Relaxed structures from a DFT study of Ag on Y's site in YF3 (Pnma)

They can include metastable forms and reference structures, such as a clean host or a free molecule. Learned potentials proposed many of the starting structures, and made any amorphous part.

A periodic cell (AgF72Y23, charge -2), relaxed in r2SCAN:
96
Lattice="6.3732 -6.8609 4.3766 -6.3732 -6.8609 -4.3766 6.3732 0 -8.7532" pbc="T T T"
F 2.217 -6.489 -11.39
Y 2.357 -8.547 -10.673
F 1.032 -7.296 -9.251
F 3.051 -5.141 -9.098
Y 5.536 -8.611 -9.001
Y 5.537 -1.668 -9
Y 0.818 -5.14 -8.475
F 3.285 -8.545 -8.374
F 5.126 -10.625 -8.208
F -1.06 -6.449 -8.152
F 5.308 -6.43 -8.194
F 5.307 -3.851 -8.194
F 2.149 -10.717 -7.114
F 2.121 -6.428 -7.081
F 8.478 -6.436 -7.125
F 2.121 -3.854 -7.082
F 8.478 -3.845 -7.123
F 8.588 -10.654 -7.011
Y 4.074 -12.003 -6.853
F 0.14 -8.598 -6.944
F 6.486 -8.551 -6.903
Y 4.006 -5.141 -6.852
F 6.487 -1.73 -6.905
Y 2.35 -8.585 -6.296
Y 8.73 -8.594 -6.295
Y 2.351 -1.698 -6.297
F -0.128 -5.141 -6.153
F 6.209 -5.141 -6.161
F 6.075 -12 -5.97
F 4.211 -9.836 -5.977
F -2.129 -7.315 -6.024
F 4.221 -7.284 -6.029
F 4.221 -2.999 -6.028
F 4.213 -0.448 -5.981
F 1.063 -9.87 -4.91
F 7.406 -9.845 -4.872
F 1.073 -7.297 -4.923
F 7.42 -7.287 -4.898
F 9.337 -5.142 -4.856
F 1.074 -2.985 -4.923
F 7.42 -2.994 -4.898
F 3.023 -12.001 -4.764
F 3.043 -5.141 -4.772
Y -0.833 -8.578 -4.659
F -3.019 -5.14 -4.71
Y 5.529 -8.573 -4.643
Y 5.53 -1.709 -4.642
Y 0.823 -12.002 -4.068
Y 0.834 -5.14 -4.093
Y 7.215 -5.14 -4.105
F -3.03 -8.606 -3.998
F 3.32 -8.556 -3.975
F 9.658 -8.598 -3.998
F 3.323 -1.725 -3.974
F -1.108 -10.71 -3.946
F 5.311 -6.421 -3.856
F 5.311 -3.862 -3.856
F 5.315 -10.693 -3.774
F -0.991 -6.457 -3.826
F 11.503 -6.515 -3.835
F -0.991 -3.825 -3.827
F 2.147 -13.289 -2.698
F 2.146 -10.714 -2.698
F 2.136 -6.417 -2.729
F 8.522 -6.424 -2.737
F 2.136 -3.864 -2.728
F 0.168 -8.598 -2.635
F 6.512 -8.545 -2.565
F 0.172 -1.684 -2.637
Y -2.398 -5.142 -2.51
Y 4.026 -5.141 -2.458
Y 4.014 -12.002 -2.412
F -0.202 -12.003 -2.036
Y 2.335 -8.571 -1.896
Y 2.335 -1.711 -1.897
F -0.16 -5.141 -1.805
F 6.241 -5.141 -1.823
F -2.144 -9.85 -1.705
F 4.234 -7.286 -1.696
F 4.235 -2.997 -1.696
F 4.244 -9.828 -1.649
F -2.069 -7.313 -1.643
F -2.068 -2.969 -1.643
F 1.023 -7.231 -0.569
F 1.023 -3.048 -0.568
F 1.055 -9.705 -0.512
F 7.439 -7.273 -0.533
F 1.055 -0.574 -0.515
F 3.021 -5.14 -0.412
Y 5.542 -8.565 -0.282
Ag 0.856 -12 0.18
Y 0.805 -5.14 0.261
F 3.345 -8.539 0.378
F 5.265 -6.433 0.429
Y 4.009 -5.142 1.885
F 4.231 -7.294 2.671

A periodic cell (AgF72Y23, atomic moments summing to 2 μB), relaxed in r2SCAN:
96
Lattice="6.3732 -6.8609 4.3766 -6.3732 -6.8609 -4.3766 6.3732 0 -8.7532" pbc="T T T"
F 2.197 -6.469 -11.43
Y 2.338 -8.556 -10.681
F 1.061 -7.314 -9.245
F 3.052 -5.154 -9.111
Y 5.521 -8.562 -9.014
Y 5.517 -1.667 -9
Y 0.836 -5.158 -8.481
F 3.349 -8.583 -8.355
F 5.466 -10.819 -8.287
F -1.049 -6.458 -8.176
F 5.327 -6.421 -8.221
F 5.308 -3.853 -8.229
F 8.441 -10.81 -7.149
F 2.156 -10.736 -7.085
F 2.134 -6.434 -7.071
F 8.487 -6.422 -7.113
F 2.12 -3.863 -7.082
F 8.502 -3.857 -7.103
F 6.516 -8.571 -6.966
Y 4.089 -12.039 -6.859
F 0.139 -8.59 -6.928
F 6.492 -1.732 -6.918
Y 4.019 -5.141 -6.828
Y 2.361 -8.584 -6.303
Y 8.714 -8.578 -6.312
Y 2.341 -1.719 -6.296
F -0.159 -5.144 -6.162
F 6.231 -5.133 -6.179
F 4.284 -9.851 -6.098
F 6.104 -12.033 -5.997
F -2.146 -7.28 -6.016
F 4.247 -7.289 -6.038
F 4.226 -3.004 -6.026
F 4.21 -0.451 -5.993
F 1.067 -9.859 -4.903
F 7.441 -9.867 -4.932
F 1.057 -7.297 -4.887
F 7.434 -7.291 -4.92
F -5.331 -7.219 -4.858
F 1.031 -2.996 -4.894
F 7.439 -3 -4.891
F 3.077 -11.99 -4.754
F -3.335 -5.178 -4.79
F 3.037 -5.132 -4.75
F 9.409 -5.133 -4.792
Y 5.553 -8.578 -4.668
Y -0.835 -8.573 -4.648
Y 5.536 -1.719 -4.643
Y 0.86 -12.009 -4.152
Y 0.816 -5.137 -4.098
Y 7.224 -5.143 -4.103
F -3.034 -8.595 -3.987
F 3.341 -8.589 -4.016
F 9.678 -8.583 -3.99
F 3.323 -1.732 -3.957
F 5.323 -6.426 -3.852
F -1.033 -10.731 -3.827
F 5.328 -10.693 -3.818
F 11.596 -6.489 -3.843
F -1.068 -6.431 -3.837
F -1.09 -3.869 -3.84
F 5.323 -3.862 -3.849
F 2.135 -13.282 -2.733
F 2.12 -10.72 -2.702
F 2.138 -6.415 -2.723
F 8.513 -6.428 -2.717
F 2.114 -3.853 -2.694
F 0.158 -8.598 -2.57
F 6.513 -8.571 -2.583
F 0.132 -1.696 -2.555
Y 4.031 -12.005 -2.513
Y 4.02 -5.127 -2.472
Y -2.382 -5.178 -2.43
Y 2.378 -8.539 -1.971
Y 2.342 -1.689 -1.895
F -0.088 -12.03 -1.833
F -0.143 -5.142 -1.801
F 6.231 -5.137 -1.811
F 4.222 -9.856 -1.652
F 4.249 -7.28 -1.659
F -2.199 -3.011 -1.665
F 4.239 -2.997 -1.652
F -2.131 -9.874 -1.639
F -2.092 -7.314 -1.643
F 1.111 -9.797 -0.507
F 1.051 -7.303 -0.547
F 7.421 -7.297 -0.533
F 1.044 -2.952 -0.505
F 3.043 -5.139 -0.39
Y 5.526 -8.577 -0.253
Ag 0.977 -11.818 -0.031
Y 0.824 -5.123 0.262
F 3.321 -8.572 0.383
F 5.332 -6.413 0.541
Y 3.995 -5.144 1.905
F 4.214 -7.295 2.687

A periodic cell (AgF72Y23, charge +2), relaxed in r2SCAN:
96
Lattice="6.3732 -6.8609 4.3766 -6.3732 -6.8609 -4.3766 6.3732 0 -8.7532" pbc="T T T"
Y 2.387 -8.643 -10.603
F 1.101 -7.234 -9.32
F 3.031 -5.154 -9.079
Y 5.598 -8.559 -9.004
Y 5.592 -1.73 -9.002
F 3.343 -8.618 -8.352
F -1.048 -6.422 -8.283
F 5.328 -6.409 -8.258
Y 0.867 -5.145 -8.328
F 5.33 -3.885 -8.253
F 5.49 -13.231 -8.226
F 5.533 -10.801 -8.237
Ag 7.21 -12.015 -7.901
F 8.673 -10.767 -7.164
F 2.086 -10.731 -7.062
F 8.527 -6.43 -7.053
F 0.131 -8.526 -6.973
F 2.154 -6.435 -7.038
F 2.159 -3.861 -7.047
F 8.533 -3.869 -7.044
Y 3.931 -12.011 -6.89
F 6.549 -8.568 -6.923
F 6.561 -1.714 -6.929
Y 4.064 -5.147 -6.786
Y 2.344 -8.589 -6.277
Y 2.348 -1.713 -6.282
F 6.267 -12.03 -6.16
Y 8.762 -8.518 -6.233
F -0.172 -5.148 -6.212
F 6.26 -5.148 -6.182
F 4.286 -9.904 -6.136
F 4.268 -7.321 -6.065
F 4.273 -2.974 -6.068
F 4.276 -0.396 -6.12
F -2.214 -7.186 -5.984
F 7.468 -9.924 -4.951
F 1.012 -9.846 -4.905
F 1.028 -7.287 -4.898
F 7.435 -7.294 -4.87
F 1.027 -3.015 -4.906
F 7.432 -3.003 -4.869
F 3.055 -12.003 -4.794
F 3.053 -5.143 -4.771
Y 5.557 -8.583 -4.679
Y -0.863 -8.541 -4.663
F 9.459 -5.146 -4.69
Y 5.557 -1.716 -4.679
Y 0.772 -12.012 -4.139
F 3.337 -8.641 -4.06
Y 7.166 -5.15 -4.085
Y 0.84 -5.149 -4.127
F 3.337 -1.667 -4.051
F 9.711 -8.538 -3.978
F -1.132 -10.696 -3.914
F 5.324 -10.736 -3.909
F -3.012 -8.589 -3.903
F 5.294 -6.439 -3.863
F 5.295 -3.857 -3.862
F -1.101 -6.396 -3.803
F -1.11 -3.91 -3.816
F 2.122 -13.298 -2.796
F 2.11 -10.721 -2.781
F -4.076 -6.398 -2.826
F 2.147 -6.433 -2.766
F 2.145 -3.856 -2.759
F 8.459 -6.425 -2.684
Y 3.988 -12.006 -2.613
F 0.099 -8.565 -2.571
F 6.508 -8.631 -2.601
F 0.102 -1.756 -2.586
Y 4.005 -5.146 -2.459
Y -2.152 -5.147 -2.213
F -0.179 -12.007 -2.042
Y 2.324 -8.567 -1.996
Y 2.319 -1.718 -1.981
F -0.011 -5.136 -1.788
F 6.2 -5.147 -1.831
F 4.215 -7.355 -1.694
F 4.217 -2.937 -1.693
F 4.152 -9.964 -1.611
F -2.079 -9.904 -1.575
F -2.149 -7.309 -1.613
F -2.146 -2.99 -1.606
F 1.925 -11.974 -0.686
F 1.081 -7.23 -0.564
F 1.142 -9.658 -0.469
F 7.387 -7.316 -0.536
F 1.088 -3.043 -0.539
F 1.098 -0.579 -0.52
F 3.044 -5.144 -0.387
Y 5.506 -8.617 -0.29
Y 0.88 -5.144 0.32
F 3.385 -8.557 0.493
F 5.247 -6.461 0.46
Y 4.041 -5.154 1.907
F 4.293 -7.256 2.795

A periodic cell (AgF72Y23, charge +2, atomic moments summing to 1.9 μB), relaxed in r2SCAN:
96
Lattice="6.3732 -6.8609 4.3766 -6.3732 -6.8609 -4.3766 6.3732 0 -8.7532" pbc="T T T"
F 2.194 -6.503 -11.47
Y 2.362 -8.593 -10.65
F 1.052 -7.288 -9.288
F 3.02 -5.172 -9.14
Y 5.531 -8.479 -9.013
Y 5.536 -1.716 -9.011
F 3.338 -8.574 -8.381
Y 0.83 -5.155 -8.426
F 5.301 -3.852 -8.251
F 5.607 -10.856 -8.234
F -1.062 -6.463 -8.181
F 5.33 -6.387 -8.241
F 8.306 -10.909 -7.19
F 2.137 -10.737 -7.072
F 2.136 -6.434 -7.082
F 8.51 -6.392 -7.078
F 2.127 -3.857 -7.097
F 8.533 -3.853 -7.066
F 0.134 -8.569 -6.956
F 6.54 -8.537 -6.978
F 6.502 -1.748 -6.918
Y 4.029 -12.056 -6.848
Y 4.024 -5.135 -6.815
Y 2.358 -8.575 -6.318
Y 8.725 -8.501 -6.274
Y 2.326 -1.73 -6.298
F 4.315 -9.867 -6.171
F -0.172 -5.134 -6.189
F 6.245 -5.12 -6.186
F 4.257 -7.294 -6.073
F 6.09 -12.049 -5.984
F -2.181 -7.26 -6.003
F 4.229 -2.996 -6.045
F 4.198 -0.443 -6
F 7.447 -9.888 -4.984
F 1.058 -9.843 -4.926
F -5.295 -7.329 -4.87
F 1.048 -7.286 -4.905
F 7.432 -7.275 -4.901
F 0.998 -3.004 -4.904
F 7.437 -2.994 -4.881
F 3.1 -11.974 -4.758
F -3.527 -5.237 -4.826
F 3.031 -5.125 -4.769
Y 5.554 -8.566 -4.704
F 9.474 -5.133 -4.729
Y 5.518 -1.726 -4.655
Y -0.831 -8.564 -4.646
Y 0.884 -12.009 -4.226
F 3.347 -8.612 -4.074
Y 0.812 -5.136 -4.117
Y 7.206 -5.139 -4.095
F 9.683 -8.558 -3.996
F 3.305 -1.737 -3.985
F -3.008 -8.614 -3.945
F -1.098 -6.416 -3.856
F 5.306 -6.43 -3.859
F 5.311 -3.858 -3.853
F 5.318 -10.689 -3.845
F 11.675 -6.504 -3.778
F -1.14 -3.891 -3.849
F -0.962 -10.739 -3.743
F 2.114 -13.301 -2.784
F 2.149 -6.407 -2.752
F 2.08 -10.727 -2.715
F 8.484 -6.424 -2.694
F 2.118 -3.854 -2.712
F 6.503 -8.601 -2.626
F 0.153 -8.541 -2.576
Y 4.009 -12.007 -2.541
Y 4.011 -5.125 -2.475
F 0.093 -1.753 -2.534
Y -2.332 -5.199 -2.387
Y 2.384 -8.513 -2.045
Y 2.34 -1.712 -1.924
F -0.135 -5.144 -1.807
F 6.218 -5.134 -1.829
F -2.099 -7.312 -1.654
F -2.282 -3.041 -1.677
F -0.002 -12.107 -1.626
F -2.072 -9.896 -1.57
F 4.179 -9.874 -1.649
F 4.25 -7.277 -1.63
F 4.246 -2.996 -1.631
F 1.083 -7.252 -0.565
F 7.384 -7.316 -0.563
F 1.131 -9.661 -0.52
F 1.073 -2.992 -0.508
F 3.084 -5.13 -0.36
Y 5.502 -8.59 -0.238
Ag 0.97 -11.704 0.03
Y 0.85 -5.108 0.278
F 3.333 -8.567 0.443
F 5.396 -6.398 0.634
Y 4.009 -5.13 1.917
F 4.251 -7.265 2.744

A periodic cell (AgF72Y23, charge +4, atomic moments summing to 3.7 μB), relaxed in r2SCAN:
96
Lattice="6.3732 -6.8609 4.3766 -6.3732 -6.8609 -4.3766 6.3732 0 -8.7532" pbc="T T T"
F 1.914 -6.222 -11.526
Y 2.338 -8.652 -10.658
F 1.061 -7.256 -9.366
F 2.973 -5.108 -9.232
Y 5.516 -8.528 -9.003
Y 5.504 -1.845 -9.048
F 3.312 -8.579 -8.364
Y 0.843 -5.133 -8.426
F 5.291 -6.422 -8.253
F 5.31 -3.914 -8.293
F 5.603 -13.187 -8.244
F -1.056 -6.451 -8.233
F 5.341 -10.643 -8.125
F 8.304 -10.547 -7.314
F 2.116 -10.714 -7.078
F 2.145 -6.427 -7.113
F 8.523 -3.883 -7.087
F 2.148 -3.849 -7.11
F 0.112 -8.541 -6.999
F 8.519 -6.397 -7.048
F 6.53 -1.764 -7.002
Y 3.993 -11.976 -6.85
F 6.48 -8.514 -6.928
Y 4.034 -5.146 -6.816
Y 2.331 -8.555 -6.297
Y 8.72 -8.476 -6.269
Y 2.357 -1.713 -6.322
F -0.16 -5.162 -6.199
F 6.245 -5.148 -6.197
F 4.31 -0.416 -6.184
F 4.263 -2.996 -6.094
F 6.093 -11.963 -6.014
F 4.213 -9.856 -6.005
F -2.188 -7.28 -6.023
F 4.23 -7.291 -6.034
F 7.437 -9.88 -4.98
F 1.015 -9.836 -4.943
F 1.005 -7.295 -4.904
F 7.423 -7.285 -4.87
F 1.043 -3.005 -4.912
F 7.43 -3.004 -4.899
F 3.038 -5.162 -4.774
F -3.513 -5.129 -4.784
F 3.099 -12.028 -4.749
Y 5.528 -8.561 -4.655
F 9.49 -5.165 -4.714
Y 5.555 -1.719 -4.735
Y -0.873 -8.577 -4.594
Y 0.884 -12.002 -4.212
Y 0.821 -5.157 -4.122
Y 7.205 -5.134 -4.103
F 3.35 -1.674 -4.098
F 3.314 -8.56 -3.991
F 9.7 -8.564 -4.02
F -3.015 -8.578 -3.903
F 5.313 -6.424 -3.853
F -1.101 -3.891 -3.861
F 5.3 -3.842 -3.854
F 5.325 -10.685 -3.805
F -1.104 -6.427 -3.829
F -0.973 -10.745 -3.726
F 2.154 -3.885 -2.765
F 2.064 -13.284 -2.691
F 2.108 -10.699 -2.746
F 2.126 -6.44 -2.715
F 8.491 -6.414 -2.693
F 6.505 -8.592 -2.582
Y 4 -12.004 -2.525
Y 4.024 -5.16 -2.457
F 0.122 -1.755 -2.541
F 0.138 -8.637 -2.435
Y -2.303 -5.127 -2.418
Y 2.391 -1.771 -2.081
Y 2.39 -8.553 -1.913
F -0.133 -5.143 -1.808
F 6.229 -5.141 -1.832
F -2.262 -7.262 -1.669
F -2.236 -3.005 -1.702
F 0.011 -11.919 -1.595
F -2.113 -9.902 -1.575
F 4.205 -9.894 -1.62
F 4.272 -7.29 -1.637
F 4.243 -3.011 -1.619
F 1.105 -3.013 -0.575
F 1.076 -7.32 -0.477
F 7.429 -7.312 -0.546
F 1.165 -0.674 -0.463
F 1.187 -9.936 -0.366
F 3.084 -5.168 -0.36
Y 5.531 -8.58 -0.24
Ag 0.972 -12.405 0.028
Y 0.858 -5.167 0.276
F 3.35 -8.515 0.425
F 5.417 -6.408 0.642
Y 4.018 -5.149 1.911
F 4.294 -7.253 2.801

A periodic cell (AgF72Y23, charge -4), relaxed in r2SCAN:
96
Lattice="6.3732 -6.8609 4.3766 -6.3732 -6.8609 -4.3766 6.3732 0 -8.7532" pbc="T T T"
F 2.234 -6.454 -11.352
Y 2.376 -8.521 -10.694
F 1.01 -7.279 -9.257
F 3.066 -5.12 -9.098
Y 5.575 -8.536 -9.027
Y 5.618 -1.585 -9.048
Ag 6.331 -12.404 -8.731
F 3.218 -8.414 -8.461
Y 0.803 -5.128 -8.493
F 5.324 -6.378 -8.23
F 5.344 -3.813 -8.197
F 4.914 -10.26 -7.971
F -0.978 -6.459 -8.018
F 2.132 -10.681 -7.157
F 2.114 -6.402 -7.102
F 8.568 -6.392 -7.103
F 2.072 -3.886 -7.069
F 8.591 -3.848 -7.092
Y 4.079 -12.071 -6.987
F 8.604 -10.674 -7.037
F 0.142 -8.627 -6.961
F 6.487 -8.411 -6.942
Y 4.001 -5.1 -6.909
F 6.507 -1.698 -6.911
Y 2.357 -8.565 -6.372
Y 8.686 -8.629 -6.363
F 6.213 -5.125 -6.191
F 4.21 -7.254 -6.072
F -0.116 -5.109 -6.112
F 4.207 -2.93 -6.098
F -2.096 -7.323 -5.96
F 5.937 -12.105 -5.877
F 4.097 -9.809 -5.825
F 3.971 -0.348 -5.525
F 7.183 -9.932 -5.059
F 1.102 -7.291 -4.962
F 1.108 -9.836 -4.936
F 7.404 -7.279 -4.902
F 7.413 -2.978 -4.936
F 1.152 -2.928 -4.949
F 3.063 -11.912 -4.783
F -5.07 -7.551 -4.79
F 3.071 -5.123 -4.802
F 9.318 -5.141 -4.797
Y 5.485 -8.56 -4.65
F -2.989 -5.116 -4.705
Y -0.788 -8.593 -4.63
Y 5.511 -1.675 -4.646
F 9.27 -9.032 -4.267
Y 0.939 -11.987 -4.215
Y 0.875 -5.128 -4.113
Y 7.189 -5.11 -4.144
F -1.094 -10.716 -3.974
F -2.914 -8.633 -3.932
F 3.367 -8.453 -3.887
F 5.304 -6.399 -3.881
F 5.309 -3.853 -3.905
F -0.933 -6.442 -3.829
F -0.905 -3.803 -3.834
F 3.458 -1.9 -3.811
F 5.314 -10.691 -3.713
F 10.563 -7.404 -3.366
F 2.233 -13.327 -2.764
F 2.159 -6.431 -2.754
F 2.274 -10.647 -2.744
F 8.394 -6.347 -2.711
F 2.142 -3.877 -2.742
F 0.233 -8.57 -2.63
F 6.532 -8.538 -2.621
F 0.231 -1.629 -2.599
Y -2.385 -5.113 -2.534
Y 4.024 -5.139 -2.47
Y 4.025 -11.996 -2.389
F 0.119 -11.791 -2.269
Y 8.773 -8.497 -2.144
F 6.227 -5.107 -1.865
Y 2.413 -1.746 -1.891
Y 2.391 -8.58 -1.846
F -0.123 -5.145 -1.795
F -2.062 -9.827 -1.661
F -2.021 -7.281 -1.69
F 4.301 -7.254 -1.664
F -1.973 -2.972 -1.718
F 4.278 -3.033 -1.661
F 4.316 -9.804 -1.605
F 7.477 -7.281 -0.586
F 1.079 -3.077 -0.569
F 1.047 -9.697 -0.486
F 1.086 -7.204 -0.546
F 2.986 -5.152 -0.512
Y 5.623 -8.548 -0.275
Y 0.883 -5.111 0.296
F 3.384 -8.535 0.357
F 5.335 -6.443 0.505
Y 4.246 -5.159 2.105
F 4.185 -7.368 2.692

A periodic cell (AgF72Y23, charge -3, atomic moments summing to 0.6 μB), relaxed in r2SCAN:
96
Lattice="6.3732 -6.8609 4.3766 -6.3732 -6.8609 -4.3766 6.3732 0 -8.7532" pbc="T T T"
F 2.223 -6.495 -11.372
Y 2.362 -8.541 -10.668
F 0.997 -7.283 -9.25
F 3.055 -5.14 -9.076
Y 5.553 -8.558 -9.024
Y 5.555 -1.723 -9.024
F 3.216 -8.424 -8.426
Y 0.809 -5.141 -8.435
F 5.331 -6.415 -8.2
F 5.331 -3.866 -8.2
F 4.839 -10.338 -8.099
F -1.052 -6.465 -8.09
F 2.149 -10.712 -7.121
F 2.116 -6.416 -7.059
F 8.536 -6.428 -7.11
F 2.117 -3.865 -7.06
F 8.536 -3.854 -7.111
F 8.597 -10.647 -6.995
Y 4.108 -12.001 -6.899
F 0.143 -8.607 -6.946
F 6.5 -8.518 -6.901
Y 4.013 -5.141 -6.86
F 6.5 -1.762 -6.901
Y 2.359 -8.58 -6.316
Y 8.734 -8.601 -6.291
Y 2.357 -1.702 -6.317
F 6.224 -5.141 -6.167
F 4.231 -7.286 -6.054
F -0.122 -5.141 -6.138
F 4.231 -2.995 -6.054
F -2.127 -7.32 -6.004
F 6 -12.002 -5.854
F 4.156 -9.837 -5.859
F 4.156 -0.445 -5.859
F 1.078 -9.858 -4.929
F 7.37 -9.86 -4.874
F 1.076 -7.297 -4.933
F 7.425 -7.287 -4.896
F 1.076 -2.985 -4.933
F 7.425 -2.994 -4.897
F 3.055 -12.003 -4.78
F 3.057 -5.14 -4.774
F 9.331 -5.14 -4.847
Y -0.826 -8.584 -4.658
F -3.042 -5.142 -4.711
Y 5.525 -8.574 -4.638
Y 5.525 -1.708 -4.638
Y 0.873 -12.001 -4.144
Y 0.838 -5.141 -4.086
Y 7.221 -5.14 -4.11
F -1.099 -10.711 -3.981
F 9.59 -8.718 -4.05
F -3.014 -8.609 -3.994
F 3.329 -8.498 -3.954
F 3.328 -1.783 -3.954
F 5.314 -6.418 -3.875
F 5.314 -3.863 -3.875
F -0.983 -6.452 -3.839
F -0.984 -3.83 -3.84
F 5.32 -10.679 -3.715
F 11.211 -6.805 -3.722
F 2.187 -13.313 -2.74
F 2.187 -10.69 -2.74
F 0.193 -8.576 -2.653
F 2.141 -6.415 -2.742
F 8.523 -6.43 -2.744
F 2.141 -3.865 -2.742
F 0.193 -1.708 -2.654
F 6.517 -8.537 -2.57
Y -2.416 -5.141 -2.53
Y 4.026 -5.141 -2.47
Y 4 -12.002 -2.4
F -0.063 -12.002 -2.189
Y 2.349 -8.568 -1.896
F 6.254 -5.141 -1.862
Y 2.349 -1.714 -1.895
F -0.148 -5.14 -1.81
F -2.101 -9.811 -1.731
F -2.037 -7.285 -1.672
F 4.248 -7.284 -1.711
F -2.037 -2.996 -1.672
F 4.248 -2.998 -1.711
F 4.247 -9.823 -1.627
F 7.451 -7.285 -0.552
F 1.058 -7.199 -0.572
F 1.059 -3.082 -0.571
F 1.059 -9.652 -0.514
F 3.012 -5.142 -0.461
F 1.058 -0.628 -0.514
Y 5.547 -8.56 -0.282
Ag 0.567 -12.001 0.253
Y 0.856 -5.14 0.279
F 3.359 -8.534 0.382
F 5.274 -6.433 0.395
Y 4.117 -5.14 1.965
F 4.273 -7.332 2.646

A periodic cell (AgF72Y23, charge -1, atomic moments summing to 1 μB), relaxed in r2SCAN:
96
Lattice="6.3732 -6.8609 4.3766 -6.3732 -6.8609 -4.3766 6.3732 0 -8.7532" pbc="T T T"
F 2.178 -6.442 -11.444
Y 2.333 -8.533 -10.694
F 1.046 -7.296 -9.261
F 3.055 -5.14 -9.106
Y 5.504 -8.62 -9.004
Y 5.505 -1.662 -9.005
Y 0.834 -5.141 -8.492
F 3.304 -8.553 -8.365
F 5.195 -10.671 -8.243
F -1.044 -6.45 -8.163
F 5.308 -6.432 -8.205
F 5.308 -3.849 -8.204
F 2.15 -10.721 -7.11
F 8.551 -10.701 -7.067
F 2.12 -6.425 -7.077
F 8.462 -6.435 -7.13
F 2.121 -3.856 -7.077
F 8.461 -3.846 -7.13
Y 4.091 -12 -6.866
F 0.139 -8.593 -6.934
F 6.482 -8.568 -6.928
F 6.481 -1.712 -6.928
Y 4.006 -5.141 -6.836
Y 2.351 -8.579 -6.3
Y 8.705 -8.609 -6.318
Y 2.349 -1.702 -6.3
F 6.209 -5.141 -6.168
F -0.142 -5.141 -6.14
F 6.093 -12.002 -5.993
F 4.218 -9.836 -5.994
F -2.129 -7.301 -6.021
F 4.221 -7.282 -6.018
F 4.221 -2.999 -6.018
F 4.219 -0.445 -5.995
F 1.07 -9.865 -4.901
F 7.419 -9.846 -4.885
F -5.323 -7.252 -4.852
F 1.068 -7.302 -4.897
F 7.423 -7.293 -4.909
F 9.349 -5.141 -4.851
F 1.068 -2.981 -4.898
F 7.423 -2.989 -4.91
F 3.045 -12.002 -4.749
F -3.089 -5.14 -4.725
F 3.043 -5.14 -4.743
Y -0.83 -8.576 -4.641
Y 5.533 -8.572 -4.643
Y 5.535 -1.709 -4.643
Y 0.84 -12.001 -4.12
Y 0.829 -5.141 -4.088
Y 7.219 -5.141 -4.112
F -3.055 -8.583 -4.016
F 3.328 -8.565 -3.954
F 9.677 -8.589 -3.988
F 3.329 -1.716 -3.954
F -1.074 -10.721 -3.903
F 11.567 -6.471 -3.867
F 5.329 -10.694 -3.787
F -1.009 -6.454 -3.809
F 5.319 -6.422 -3.847
F 5.319 -3.859 -3.847
F -1.009 -3.828 -3.81
F 2.127 -13.272 -2.674
F 2.127 -10.731 -2.675
F 2.124 -6.423 -2.699
F 8.524 -6.42 -2.733
F 2.124 -3.857 -2.699
F 0.162 -8.633 -2.576
F 6.512 -8.55 -2.558
F 0.162 -1.647 -2.577
Y 4.042 -12.001 -2.458
Y -2.396 -5.141 -2.476
Y 4.024 -5.141 -2.463
F -0.204 -12.002 -1.94
Y 2.351 -8.575 -1.899
Y 2.35 -1.707 -1.899
F -0.145 -5.14 -1.792
F 6.24 -5.141 -1.815
F -2.172 -9.85 -1.712
F 4.238 -7.285 -1.672
F 4.238 -2.997 -1.672
F 4.244 -9.843 -1.645
F -2.107 -7.309 -1.648
F -2.107 -2.973 -1.647
F 1.051 -9.89 -0.476
F 1.021 -7.325 -0.532
F 7.443 -7.278 -0.524
F 1.02 -2.957 -0.532
F 3.02 -5.141 -0.399
Y 5.543 -8.567 -0.266
Ag 0.999 -12.001 -0.161
Y 0.797 -5.141 0.257
F 3.319 -8.561 0.362
F 5.299 -6.422 0.474
Y 3.969 -5.14 1.87
F 4.202 -7.292 2.664
